Relaxed structures: BaSi2

The amount of Na in BaSi2 was varied, by putting it in place of one Ba atom in cells of 54, 27 and 18 atoms. In each cell the atoms and the lattice relaxed.

BaSi2 (P-3m1), relaxed in vdW-DF3-opt2 (Quantum ESPRESSO):
{"group": "P-3m1", "cell": {"a": 4.059, "c": 5.307}, "sites": [["Ba", "1a", 0, 0, 0], ["Si", "2d", "1/3", "2/3", 0.4347]]}

BaSi2 (P-3m1), relaxed in SCAN (GPAW):
{"group": "P-3m1", "cell": {"a": 4.049, "c": 5.408}, "sites": [["Ba", "1a", 0, 0, 0], ["Si", "2d", "1/3", "2/3", 0.4353]]}

Na substituting for Ba in BaSi2 (P-3m1), 5.56% Na, relaxed in r2SCAN (our DFT code):
{"group": "R-3m", "cell": {"a": 12.12, "c": 32.39}, "sites": [["Ba", "3b", 0, 0, 0.5], ["Ba", "6c", 0, 0, 0.1686], ["Ba", "6c", 0, 0, 0.334], ["Ba", "18f", 0, 0.3289, 0], ["Ba", "18g", 0, 0.334, 0.5], ["Na", "3a", 0, 0, 0], ["Si", "18h", 0.1087, 0.2174, 0.9284], ["Si", "18h", 0.1087, 0.5543, 0.4261], ["Si", "18h", 0.1104, 0.5552, 0.2603], ["Si", "18h", 0.1107, 0.5553, 0.0942], ["Si", "18h", 0.1109, 0.5554, 0.928], ["Si", "18h", 0.1111, 0.2221, 0.0954]]}

Na substituting for Ba in BaSi2 (P-3m1), 5.56% Na, relaxed in PBEsol (our DFT code):
{"group": "R-3m", "cell": {"a": 12.061, "c": 31.338}, "sites": [["Ba", "3b", 0, 0, 0.5], ["Ba", "6c", 0, 0, 0.1686], ["Ba", "6c", 0, 0, 0.3339], ["Ba", "18f", 0, 0.33, 0], ["Ba", "18g", 0, 0.3338, 0.5], ["Na", "3a", 0, 0, 0], ["Si", "18h", 0.1085, 0.5542, 0.4254], ["Si", "18h", 0.1089, 0.2177, 0.9279], ["Si", "18h", 0.1103, 0.5552, 0.2597], ["Si", "18h", 0.1106, 0.5553, 0.0933], ["Si", "18h", 0.111, 0.5555, 0.7614], ["Si", "18h", 0.1111, 0.2222, 0.2604]]}

Na substituting for Ba in BaSi2 (P-3m1), 5.56% Na, relaxed in vdW-DF3-opt2 (Quantum ESPRESSO):
{"group": "R-3m", "cell": {"a": 12.124, "c": 31.969}, "sites": [["Ba", "3b", 0, 0, 0.5], ["Ba", "6c", 0, 0, 0.1688], ["Ba", "6c", 0, 0, 0.334], ["Ba", "18f", 0, 0.3295, 0], ["Ba", "18g", 0, 0.3339, 0.5], ["Na", "3a", 0, 0, 0], ["Si", "18h", 0.1081, 0.554, 0.4262], ["Si", "18h", 0.1083, 0.2166, 0.9289], ["Si", "18h", 0.1102, 0.5551, 0.2605], ["Si", "18h", 0.1106, 0.5553, 0.0943], ["Si", "18h", 0.111, 0.5555, 0.9282], ["Si", "18h", 0.111, 0.2221, 0.0957]]}

Na substituting for Ba in BaSi2 (P-3m1), 5.56% Na, relaxed in HSE06 (our DFT code):
{"group": "R-3m", "cell": {"a": 12.088, "c": 32.41}, "sites": [["Ba", "3b", 0, 0, 0.5], ["Ba", "6c", 0, 0, 0.1689], ["Ba", "6c", 0, 0, 0.3342], ["Ba", "18f", 0, 0.3282, 0], ["Ba", "18g", 0, 0.3343, 0.5], ["Na", "3a", 0, 0, 0], ["Si", "18h", 0.1085, 0.2169, 0.9288], ["Si", "18h", 0.1086, 0.5543, 0.4266], ["Si", "18h", 0.1103, 0.5551, 0.2609], ["Si", "18h", 0.1106, 0.5553, 0.0948], ["Si", "18h", 0.1108, 0.5554, 0.9288], ["Si", "18h", 0.1111, 0.2222, 0.0962]]}

Na substituting for Ba in BaSi2 (P-3m1), 11.1% Na, relaxed in r2SCAN (our DFT code):
{"group": "R-3m", "cell": {"a": 12.068, "c": 16.308}, "sites": [["Ba", "6c", 0, 0, 0.3371], ["Ba", "18f", 0, 0.3273, 0], ["Na", "3a", 0, 0, 0], ["Si", "18h", 0.1097, 0.5548, 0.1875], ["Si", "18h", 0.1098, 0.2195, 0.8544], ["Si", "18h", 0.1107, 0.5554, 0.8593]]}

Na substituting for Ba in BaSi2 (P-3m1), 11.1% Na, relaxed in PBEsol (our DFT code):
{"group": "R-3m", "cell": {"a": 12.017, "c": 15.76}, "sites": [["Ba", "6c", 0, 0, 0.338], ["Ba", "18f", 0, 0.3284, 0], ["Na", "3a", 0, 0, 0], ["Si", "18h", 0.1096, 0.5548, 0.1855], ["Si", "18h", 0.11, 0.2201, 0.8534], ["Si", "18h", 0.111, 0.5555, 0.858]]}

Na substituting for Ba in BaSi2 (P-3m1), 11.1% Na, relaxed in vdW-DF3-opt2 (Quantum ESPRESSO):
{"group": "R-3m", "cell": {"a": 12.068, "c": 16.135}, "sites": [["Ba", "6c", 0, 0, 0.3378], ["Ba", "18f", 0, 0.3274, 0], ["Na", "3a", 0, 0, 0], ["Si", "18h", 0.1094, 0.5547, 0.188], ["Si", "18h", 0.1096, 0.2192, 0.855], ["Si", "18h", 0.1108, 0.5554, 0.8606]]}

Na substituting for Ba in BaSi2 (P-3m1), 11.1% Na, relaxed in HSE06 (our DFT code):
{"group": "R-3m", "cell": {"a": 12.035, "c": 16.279}, "sites": [["Ba", "6c", 0, 0, 0.3375], ["Ba", "18f", 0, 0.3269, 0], ["Na", "3a", 0, 0, 0], ["Si", "18h", 0.1096, 0.5548, 0.1882], ["Si", "18h", 0.1097, 0.2194, 0.8545], ["Si", "18h", 0.1106, 0.5553, 0.8604]]}

Na substituting for Ba in BaSi2 (P-3m1), 16.7% Na, relaxed in r2SCAN (our DFT code):
{"group": "P-31m", "cell": {"a": 6.945, "c": 10.841}, "sites": [["Ba", "1b", 0, 0, 0.5], ["Ba", "2c", "1/3", "2/3", 0], ["Ba", "2d", "1/3", "2/3", 0.5], ["Na", "1a", 0, 0, 0], ["Si", "6k", 0, 0.3279, 0.7855], ["Si", "6k", 0, 0.3377, 0.2822]]}

Na substituting for Ba in BaSi2 (P-3m1), 16.7% Na, relaxed in PBEsol (our DFT code):
{"group": "P-31m", "cell": {"a": 6.909, "c": 10.542}, "sites": [["Ba", "1b", 0, 0, 0.5], ["Ba", "2c", "1/3", "2/3", 0], ["Ba", "2d", "1/3", "2/3", 0.5], ["Na", "1a", 0, 0, 0], ["Si", "6k", 0, 0.328, 0.7844], ["Si", "6k", 0, 0.3383, 0.2813]]}

Na substituting for Ba in BaSi2 (P-3m1), 16.7% Na, relaxed in LDA (GPAW):
{"group": "P-31m", "cell": {"a": 6.877, "c": 10.462}, "sites": [["Ba", "1b", 0, 0, 0.5], ["Ba", "2c", "1/3", "2/3", 0], ["Ba", "2d", "1/3", "2/3", 0.5], ["Na", "1a", 0, 0, 0], ["Si", "6k", 0, 0.3277, 0.7842], ["Si", "6k", 0, 0.3384, 0.2801]]}

Na substituting for Ba in BaSi2 (P-3m1), 16.7% Na, relaxed in vdW-DF3-opt2 (Quantum ESPRESSO):
{"group": "P-31m", "cell": {"a": 6.945, "c": 10.73}, "sites": [["Ba", "1b", 0, 0, 0.5], ["Ba", "2c", "1/3", "2/3", 0], ["Ba", "2d", "1/3", "2/3", 0.5], ["Na", "1a", 0, 0, 0], ["Si", "6k", 0, 0.3268, 0.787], ["Si", "6k", 0, 0.3384, 0.2831]]}

Na substituting for Ba in BaSi2 (P-3m1), 16.7% Na, relaxed in SCAN (GPAW):
{"group": "P-31m", "cell": {"a": 6.931, "c": 10.896}, "sites": [["Ba", "1b", 0, 0, 0.5], ["Ba", "2c", "1/3", "2/3", 0], ["Ba", "2d", "1/3", "2/3", 0.5], ["Na", "1a", 0, 0, 0], ["Si", "6k", 0, 0.3278, 0.7857], ["Si", "6k", 0, 0.3376, 0.282]]}

Na substituting for Ba in BaSi2 (P-3m1), 16.7% Na, relaxed in HSE06 (our DFT code):
{"group": "P-31m", "cell": {"a": 6.927, "c": 10.851}, "sites": [["Ba", "1b", 0, 0, 0.5], ["Ba", "2c", "1/3", "2/3", 0], ["Ba", "2d", "1/3", "2/3", 0.5], ["Na", "1a", 0, 0, 0], ["Si", "6k", 0, 0.3278, 0.7866], ["Si", "6k", 0, 0.3377, 0.2841]]}
